CrCo3 (Pmmm)

CrCo3 was modelled from CrNi3 (Pmmm) by replacing Ni by Co.

We optimised the atoms and lattice with plane-wave PBEsol in VASP, keeping the symmetry. For comparison we relaxed it with the machine-learned potential MACE-MPA-0 and r2SCAN (VASP).

Computing times, on virtual CPUs of a shared Intel Xeon server
Method | k-points | One run
PBEsol (VASP) | 14×10×7 | not given
r2SCAN (VASP) | 14×10×7 | not given
TM (VASP) | 14×10×7 | not given
RPA@PBEsol (VASP) | n/a | not given
MACE-MPA-0 | n/a | under 1 s on 1 CPU
PBEsol+DMFT (w2dynamics) | 22×16×12 | 17 min on 8 CPUs
One run is the wall time to compute the 4-atom cell from scratch, at fixed geometry with those k-points, plus any analysis of its bands, orbitals and charges, which differs between methods. The RPA's time for a cell covers about twenty starts of its program, on the primitive cell and several k-meshes, which count as one run. DMFT's k-points and times are for primitive cells, which can have fewer atoms, and one run covers its bands and all the iterations of its loop.

The Fermi velocity is from interpolated bands, which at times puts it 10 to 20% too low. The density of states is a broadened average over interpolated bands, and can be 20% or more from the value at the Fermi level itself. Bulk CrCo3 was computed with parallel spins. At its relaxed geometry under PBEsol, the lower of two antiparallel starts ends within 15 meV per magnetic atom, so the true order is left open.

data_CrCo3
_symmetry_space_group_name_H-M 'Pmmm'
_symmetry_Int_Tables_number 47
_cell_length_a 2.43
_cell_length_b 3.45
_cell_length_c 4.885
_cell_angle_alpha 90
_cell_angle_beta 90
_cell_angle_gamma 90
loop_
_atom_site_label
_atom_site_fract_x
_atom_site_fract_y
_atom_site_fract_z
Cr1 0 0 0
Co1 0 0 0.5
Co2 0.5 0.5 0.2524

At 0 K, PBEsol finds no imaginary vibration at the zone centre. In PBEsol it is unstable against its elements. The RPA's numerical error is about 5 meV per atom in a crystal with a clear gap and 15 in one without (40 in a magnetic metal), or at times three times that, so it doesn't resolve smaller differences. Its formation energies count from magnetic elements whose own energies can be 0.1 to 0.2 eV per atom off. In RPA@PBEsol (VASP), at the PBEsol geometry and so with some strain energy, this crystal's formation energy from the elements is 0.126 eV/atom.

Property | PBEsol | MACE-MPA-0 | r2SCAN
Formation energy (eV/atom) | 0.046 | 0.074 | n/a
Spin moment per atom (μB) | 0.46 | n/a | 1.34
Volume per atom (Å³) | 10.24 | 10.79 | n/a
Bulk modulus (GPa) | 259 | 217 | n/a
Density of states at E_F (states/eV per atom) | 1.34 | n/a | 0.82
Shear modulus (GPa) | 137 | 115 | n/a
Debye temperature from elasticity (K) | 586 | 541 | n/a
Highest phonon at Γ (cm⁻¹) | 281 | 213 | n/a
Mean Fermi velocity (10⁵ m/s) | 2.5 | n/a | 3.0

It has no band gap in PBEsol, and the states at the Fermi level are mainly Co d and Cr d. The force field MEAM disagrees on the shear modulus, giving 66 GPa. Dynamical mean-field theory (PBEsol+DMFT in w2dynamics; U = 7.3 eV and J = 0.88 eV on Co d; U = 4.5 eV and J = 0.7 eV on Cr d) describes the paramagnet at 600 K. Such results depend on U and J. The paramagnet is a Fermi liquid. It has a mass enhancement of 1.7 and no large unscreened d moment.